Relaxed structures: MgSiAs2

Biaxial strain was applied to MgSiAs2 in the (0001) plane. Positive strain is tensile. The atoms and the rest of the lattice relaxed, so that the only stress is the imposed one.

MgSiAs2 (R-3m), relaxed in rSCAN (VASP):
{"group": "R-3m", "cell": {"a": 3.646, "c": 19.534}, "sites": [["As", "6c", 0, 0, 0.2391], ["Mg", "3a", 0, 0, 0], ["Si", "3b", 0, 0, 0.5]]}

MgSiAs2 (R-3m), +1% biaxial strain in the (0001) plane, relaxed in PBEsol (VASP):
{"group": "R-3m", "cell": {"a": 3.663, "c": 19.533}, "sites": [["As", "6c", 0, 0, 0.239], ["Mg", "3a", 0, 0, 0], ["Si", "3b", 0, 0, 0.5]]}

MgSiAs2 (R-3m), +1% biaxial strain in the (0001) plane, relaxed in PBE (GPAW):
{"group": "R-3m", "cell": {"a": 3.707, "c": 19.693}, "sites": [["As", "6c", 0, 0, 0.239], ["Mg", "3a", 0, 0, 0], ["Si", "3b", 0, 0, 0.5]]}

MgSiAs2 (R-3m), +1% biaxial strain in the (0001) plane, relaxed in rSCAN (VASP):
{"group": "R-3m", "cell": {"a": 3.682, "c": 19.419}, "sites": [["As", "6c", 0, 0, 0.2392], ["Mg", "3a", 0, 0, 0], ["Si", "3b", 0, 0, 0.5]]}

MgSiAs2 (R-3m), +2% biaxial strain in the (0001) plane, relaxed in PBEsol (VASP):
{"group": "R-3m", "cell": {"a": 3.699, "c": 19.367}, "sites": [["As", "6c", 0, 0, 0.2391], ["Mg", "3a", 0, 0, 0], ["Si", "3b", 0, 0, 0.5]]}

MgSiAs2 (R-3m), +2% biaxial strain in the (0001) plane, relaxed in PBE (GPAW):
{"group": "R-3m", "cell": {"a": 3.744, "c": 19.538}, "sites": [["As", "6c", 0, 0, 0.2391], ["Mg", "3a", 0, 0, 0], ["Si", "3b", 0, 0, 0.5]]}

MgSiAs2 (R-3m), +2% biaxial strain in the (0001) plane, relaxed in rSCAN (VASP):
{"group": "R-3m", "cell": {"a": 3.719, "c": 19.282}, "sites": [["As", "6c", 0, 0, 0.2393], ["Mg", "3a", 0, 0, 0], ["Si", "3b", 0, 0, 0.5]]}

MgSiAs2 (R-3m), +3% biaxial strain in the (0001) plane, relaxed in PBEsol (VASP):
{"group": "R-3m", "cell": {"a": 3.735, "c": 19.188}, "sites": [["As", "6c", 0, 0, 0.2391], ["Mg", "3a", 0, 0, 0], ["Si", "3b", 0, 0, 0.5]]}

MgSiAs2 (R-3m), +3% biaxial strain in the (0001) plane, relaxed in PBE (GPAW):
{"group": "R-3m", "cell": {"a": 3.78, "c": 19.343}, "sites": [["As", "6c", 0, 0, 0.2392], ["Mg", "3a", 0, 0, 0], ["Si", "3b", 0, 0, 0.5]]}

MgSiAs2 (R-3m), +3% biaxial strain in the (0001) plane, relaxed in rSCAN (VASP):
{"group": "R-3m", "cell": {"a": 3.755, "c": 19.116}, "sites": [["As", "6c", 0, 0, 0.2394], ["Mg", "3a", 0, 0, 0], ["Si", "3b", 0, 0, 0.5]]}

MgSiAs2 (R-3m), +3% biaxial strain in the (0001) plane, other dimensions held, relaxed in PBEsol (VASP):
{"group": "R-3m", "cell": {"a": 3.735, "c": 19.674}, "sites": [["As", "6c", 0, 0, 0.2384], ["Mg", "3a", 0, 0, 0], ["Si", "3b", 0, 0, 0.5]]}

MgSiAs2 (R-3m), +3% biaxial strain in the (0001) plane, other dimensions held, relaxed in PBE (GPAW):
{"group": "R-3m", "cell": {"a": 3.78, "c": 19.827}, "sites": [["As", "6c", 0, 0, 0.2385], ["Mg", "3a", 0, 0, 0], ["Si", "3b", 0, 0, 0.5]]}

MgSiAs2 (R-3m), +3% biaxial strain in the (0001) plane, other dimensions held, relaxed in rSCAN (VASP):
{"group": "R-3m", "cell": {"a": 3.755, "c": 19.533}, "sites": [["As", "6c", 0, 0, 0.2388], ["Mg", "3a", 0, 0, 0], ["Si", "3b", 0, 0, 0.5]]}
